Relaxed structures: MgHfO3

In MgHfO3, every Hf atom was replaced by Ti or Zr. Each began in the structure of MgHfO3, and the atoms and the lattice relaxed within its symmetry.

MgHfO3 (R32), relaxed in r2SCAN (VASP):
{"group": "R32", "cell": {"a": 5.238, "c": 15.201}, "sites": [["Hf", "6c", 0, 0, 0.2397], ["Mg", "6c", 0, 0, 0.4169], ["O", "9d", 0, 0.4342, 0], ["O", "9e", 0, 0.6814, 0.5]]}

MgHfO3 (R32), relaxed in PBEsol (VASP):
{"group": "R32", "cell": {"a": 5.239, "c": 15.22}, "sites": [["Hf", "6c", 0, 0, 0.2397], ["Mg", "6c", 0, 0, 0.4169], ["O", "9d", 0, 0.4372, 0], ["O", "9e", 0, 0.6803, 0.5]]}

MgHfO3 (R32), relaxed in PBEsol+U (SIESTA):
{"group": "R32", "cell": {"a": 5.248, "c": 15.286}, "sites": [["Hf", "6c", 0, 0, 0.2398], ["Mg", "6c", 0, 0, 0.4172], ["O", "9d", 0, 0.4328, 0], ["O", "9e", 0, 0.6793, 0.5]]}

MgTiO3 (R32), unstable to distortion according to a learned potential, relaxed in r2SCAN (VASP):
{"group": "R32", "cell": {"a": 5.032, "c": 14.651}, "sites": [["Mg", "6c", 0, 0, 0.4174], ["O", "9d", 0, 0.42, 0], ["O", "9e", 0, 0.6653, 0.5], ["Ti", "6c", 0, 0, 0.241]]}

MgTiO3 (R32), unstable to distortion according to a learned potential, relaxed in PBEsol (VASP):
{"group": "R32", "cell": {"a": 5.029, "c": 14.664}, "sites": [["Mg", "6c", 0, 0, 0.4176], ["O", "9d", 0, 0.4224, 0], ["O", "9e", 0, 0.6633, 0.5], ["Ti", "6c", 0, 0, 0.2412]]}

MgTiO3 (R32), unstable to distortion according to a learned potential, relaxed in PBEsol+U (SIESTA):
{"group": "R32", "cell": {"a": 5.057, "c": 14.793}, "sites": [["Mg", "6c", 0, 0, 0.4176], ["O", "9d", 0, 0.4149, 0], ["O", "9e", 0, 0.6641, 0.5], ["Ti", "6c", 0, 0, 0.2413]]}

MgZrO3 (R32), relaxed in r2SCAN (VASP) (doubtful: two programs disagree under PBEsol):
{"group": "R32", "cell": {"a": 5.289, "c": 15.343}, "sites": [["Mg", "6c", 0, 0, 0.4165], ["O", "9d", 0, 0.4387, 0], ["O", "9e", 0, 0.6863, 0.5], ["Zr", "6c", 0, 0, 0.239]]}

MgZrO3 (R32), relaxed in PBEsol (VASP) (doubtful: two programs disagree under PBEsol):
{"group": "R32", "cell": {"a": 5.281, "c": 15.341}, "sites": [["Mg", "6c", 0, 0, 0.4166], ["O", "9d", 0, 0.4412, 0], ["O", "9e", 0, 0.6845, 0.5], ["Zr", "6c", 0, 0, 0.2391]]}

MgZrO3 (R32), relaxed in PBEsol+U (SIESTA):
{"group": "R32", "cell": {"a": 5.288, "c": 15.409}, "sites": [["Mg", "6c", 0, 0, 0.417], ["O", "9d", 0, 0.437, 0], ["O", "9e", 0, 0.6834, 0.5], ["Zr", "6c", 0, 0, 0.2393]]}

MgTiO3 (R32), held on the lattice of MgHfO3, relaxed in r2SCAN (VASP):
{"group": "R32", "cell": {"a": 5.238, "c": 15.2}, "sites": [["Mg", "6c", 0, 0, 0.4166], ["O", "9d", 0, 0.4482, 0], ["O", "9e", 0, 0.6616, 0.5], ["Ti", "6c", 0, 0, 0.2412]]}

MgTiO3 (R32), held on the lattice of MgHfO3, relaxed in PBEsol (VASP):
{"group": "R32", "cell": {"a": 5.239, "c": 15.22}, "sites": [["Mg", "6c", 0, 0, 0.4168], ["O", "9d", 0, 0.4519, 0], ["O", "9e", 0, 0.6592, 0.5], ["Ti", "6c", 0, 0, 0.2413]]}

MgTiO3 (R32), held on the lattice of MgHfO3, relaxed in PBEsol+U (SIESTA):
{"group": "R32", "cell": {"a": 5.248, "c": 15.286}, "sites": [["Mg", "6c", 0, 0, 0.4171], ["O", "9d", 0, 0.4422, 0], ["O", "9e", 0, 0.6604, 0.5], ["Ti", "6c", 0, 0, 0.2413]]}
